Relaxed structures: HfTi3O8

Hydrostatic pressure was applied to HfTi3O8. The atoms and the lattice relaxed at each pressure.

HfTi3O8 (Cm), at 5 GPa, relaxed in PBE (VASP):
{"group": "Cm", "cell": {"a": 12.506, "b": 3.838, "c": 8.733, "beta": 134.29}, "sites": [["Hf", "2a", 0.2037, 0.5, 0.7068], ["O", "2a", 0.0016, 0.5, 0.6563], ["O", "2a", 0.0017, 0.5, 0.3483], ["O", "2a", 0.1423, 0, 0.6416], ["O", "2a", 0.1598, 0, 0.9982], ["O", "2a", 0.1613, 0, 0.3197], ["O", "2a", 0.3451, 0.5, 0.6783], ["O", "2a", 0.3476, 0.5, 0.0172], ["O", "2a", 0.3487, 0.5, 0.3496], ["Ti", "2a", 0.003, 0, 0.2946], ["Ti", "2a", 0.2882, 0, 0.285], ["Ti", "2a", 0.4969, 0.5, 0.7045]]}

HfTi3O8 (Cm), at 10 GPa, relaxed in PBE (VASP):
{"group": "Cm", "cell": {"a": 12.322, "b": 3.794, "c": 8.571, "beta": 133.69}, "sites": [["Hf", "2a", 0.2011, 0.5, 0.736], ["O", "2a", 0.0048, 0.5, 0.3543], ["O", "2a", 0.143, 0, 0.6414], ["O", "2a", 0.1551, 0, 0.9741], ["O", "2a", 0.1714, 0, 0.3148], ["O", "2a", 0.3311, 0.5, 0.6783], ["O", "2a", 0.3473, 0.5, 0.3487], ["O", "2a", 0.3626, 0.5, 0.0416], ["O", "2a", 0.4921, 0, 0.653], ["Ti", "2a", 0.029, 0, 0.3186], ["Ti", "2a", 0.292, 0, 0.2614], ["Ti", "2a", 0.4705, 0.5, 0.6779]]}

HfTi3O8 (Cm), at 20 GPa, relaxed in PBE (VASP):
{"group": "Cm", "cell": {"a": 12.047, "b": 3.672, "c": 8.186, "beta": 131.66}, "sites": [["Hf", "2a", 0.3057, 0, 0.2332], ["O", "2a", 0.022, 0.5, 0.3496], ["O", "2a", 0.1236, 0, 0.939], ["O", "2a", 0.1529, 0, 0.6523], ["O", "2a", 0.1828, 0, 0.3177], ["O", "2a", 0.3232, 0.5, 0.702], ["O", "2a", 0.3434, 0.5, 0.0506], ["O", "2a", 0.3569, 0.5, 0.3595], ["O", "2a", 0.488, 0, 0.6373], ["Ti", "2a", 0.0509, 0, 0.3365], ["Ti", "2a", 0.1997, 0.5, 0.7566], ["Ti", "2a", 0.4508, 0.5, 0.6659]]}
